Crystal record: W2S3Te (P-3m1)

This crystal was modelled from W2S3Te (P3m1; itself made from WS2 by substitution) by rearranging the S and Te atoms into a pattern of space group P3m1.

Method
We optimised the atoms and lattice with plane-wave PBE+D3(BJ) in GPAW, keeping the symmetry. We then ran the hybrid HSE06 (VASP) on the result. For comparison we relaxed it with the machine-learned potential PET-MAD-S 1.6+D3(BJ).

Computing times, on virtual CPUs of a shared server
Method | k-points | One run
PBE+D3(BJ) (GPAW) | 10×10×1 | 3 min on 4 CPUs
r2SCAN (VASP) | 10×10×1 | not given
HSE06 (VASP) | 5×5×1 | not given
PET-MAD-S 1.6+D3(BJ) | n/a | 1.1 s on 1 CPU
One run is the wall time to compute the 12-atom cell from scratch, at fixed geometry with those k-points, plus any analysis of its bands, orbitals and charges, which differs between methods.

Spin-orbit coupling is left out of the properties listed below, though the crystal holds Te and W. The formation energy's elemental references include the S8 molecule.

Structure
The crystal is trigonal (P-3m1). Its primitive cell in POSCAR format:
W2S3Te
1.0
1.6158 -2.7986 0
-3.2316 0 0
0 0 -25.1167
S Te W
6 2 4
Direct
0.6667 0.3333 0.4314
0.6667 0.3333 0.953
0.3333 0.6667 0.0686
0.3333 0.6667 0.547
0.6667 0.3333 0.3081
0.3333 0.6667 0.1919
0.6667 0.3333 0.8146
0.3333 0.6667 0.6854
0.3333 0.6667 0.3697
0.3333 0.6667 0.8924
0.6667 0.3333 0.1303
0.6667 0.3333 0.6076

Properties
Property | Method and value
Band gap (eV) | PBE+D3(BJ) gives 0.29, HSE06 gives 0.71
Formation energy (eV/atom) | PBE+D3(BJ) gives −0.690, PET-MAD-S 1.6+D3(BJ) gives −0.723
Volume per atom (Å³) | PBE+D3(BJ) gives 18.93, PET-MAD-S 1.6+D3(BJ) gives 19.64
Bulk modulus (GPa) | PET-MAD-S 1.6+D3(BJ) gives 59

Stability
At 0 K, PET-MAD-S 1.6+D3(BJ) finds no imaginary vibration in a supercell of 48 atoms. In PBE+D3(BJ) another ordering, of space group P3m1, lies 5 meV/atom lower.